Relaxed structures: CdGa2Te4

One point defect at a time was put into CdGa2Te4: Te vacancy; Cd vacancy. The perfect cell has 35 atoms. Its lattice was held, and the atoms relaxed.

A neutral Te vacancy in CdGa2Te4 (I-4), 35-atom cell, relaxed in PBEsol:
34
Lattice="9.1555 3.0518 -5.8963 -9.1555 -3.0518 -5.8963 -3.0518 9.1555 -5.8963" pbc="T T T"
Te -4.887 7.617 -15.762
Ga 0.045 9.256 -14.823
Te -1.661 7.69 -13.514
Ga -3.067 2.957 -11.775
Cd -0.006 6.108 -11.836
Ga 3 9.24 -11.673
Cd -5.766 5.736 -11.583
Cd -0.09 -0.003 -11.526
Te 1.901 1.772 -10.564
Te -1.569 4.436 -10.178
Te -4.62 7.844 -10.211
Te -4.73 1.795 -10.101
Te -7.636 4.357 -10.142
Te 1.439 7.792 -10.105
Ga 3.005 6.003 -8.961
Ga -3.101 6.123 -8.82
Ga -3.545 0.062 -8.376
Te 4.789 7.511 -7.659
Te -7.429 1.52 -7.583
Te -1.428 1.552 -7.581
Te 1.306 4.48 -7.61
Te 4.773 1.593 -7.519
Te 7.486 4.486 -7.495
Te -4.799 4.636 -7.441
Te -1.478 7.651 -7.421
Ga -5.521 -0.019 -6.462
Ga 0.009 0.046 -5.96
Cd -2.99 3.144 -5.877
Cd 3.031 3.079 -5.882
Ga 0.003 6.058 -5.946
Te -4.501 1.338 -4.366
Te 1.551 1.33 -4.244
Te -1.493 4.776 -4.201
Ga 0.011 3.014 -2.917

A neutral Cd vacancy in CdGa2Te4 (I-4), 35-atom cell, spin-polarized, relaxed in PBEsol:
{"group": "I-4", "cell": {"a": 13.648, "c": 11.793}, "sites": [["Cd", "8g", 0.0985, 0.7002, 0.4999], ["Ga", "2b", 0, 0, 0.5], ["Ga", "2d", 0, 0.5, 0.75], ["Ga", "8g", 0.098, 0.1959, 0.2426], ["Ga", "8g", 0.1011, 0.7011, 0.9979], ["Te", "8g", 0.0376, 0.3585, 0.1383], ["Te", "8g", 0.0457, 0.8577, 0.8879], ["Te", "8g", 0.0589, 0.8621, 0.3586], ["Te", "8g", 0.0615, 0.3406, 0.6437], ["Te", "8g", 0.2418, 0.7536, 0.1415]]}
